Relaxed structures: Zr2SiGe

Films of Zr2SiGe with (010) faces were cut to different thicknesses. Each has the bulk's composition, and bare surfaces. Indices refer to the conventional cell of the ordered crystal (P21/m). The in-plane lattice was held at the bulk's, and all atoms relaxed.

The (010) surface of Zr2SiGe (P21/m), 3.9 Å film, relaxed in PBE (GPAW):
8
Lattice="7.0795 -0.0002 0 -0.022 5.3638 0 0 0 14.9292" pbc="T T F"
Ge 3.268 0.557 6.33
Si 6.81 2.13 6.421
Zr 2.25 3.282 6.667
Zr 5.822 4.742 6.679
Zr 1.236 0.622 8.25
Zr 4.807 2.082 8.262
Si 0.247 3.233 8.508
Ge 3.789 4.807 8.599

The (010) surface of Zr2SiGe (P21/m), 5.8 Å film, relaxed in PBE (GPAW):
12
Lattice="7.0795 -0.0002 0 -0.022 5.3638 0 0 0 16.8585" pbc="T T F"
Ge 3.237 0.575 6.315
Si 6.782 2.152 6.458
Zr 2.234 3.255 6.667
Zr 5.841 4.808 6.665
Zr 1.225 0.67 8.429
Zr 4.8 2.023 8.429
Si 0.258 3.447 8.429
Ge 3.808 4.593 8.429
Zr 2.234 3.255 10.192
Zr 5.841 4.808 10.194
Si 6.782 2.152 10.401
Ge 3.237 0.575 10.543

The (010) surface of Zr2SiGe (P21/m), 7.7 Å film, relaxed in PBE (GPAW):
16
Lattice="7.0795 -0.0002 0 -0.022 5.3638 0 0 0 18.7877" pbc="T T F"
Ge 3.275 0.548 6.346
Si 6.826 2.148 6.478
Zr 2.265 3.252 6.679
Zr 5.883 4.772 6.681
Zr 1.237 0.663 8.377
Zr 4.837 1.995 8.374
Ge 3.852 4.555 8.438
Si 0.291 3.427 8.464
Ge 3.206 0.809 10.35
Si 6.767 1.937 10.324
Zr 2.22 3.369 10.414
Zr 5.821 4.701 10.411
Zr 1.174 0.592 12.107
Zr 4.793 2.112 12.108
Si 0.232 3.216 12.309
Ge 3.782 4.816 12.441
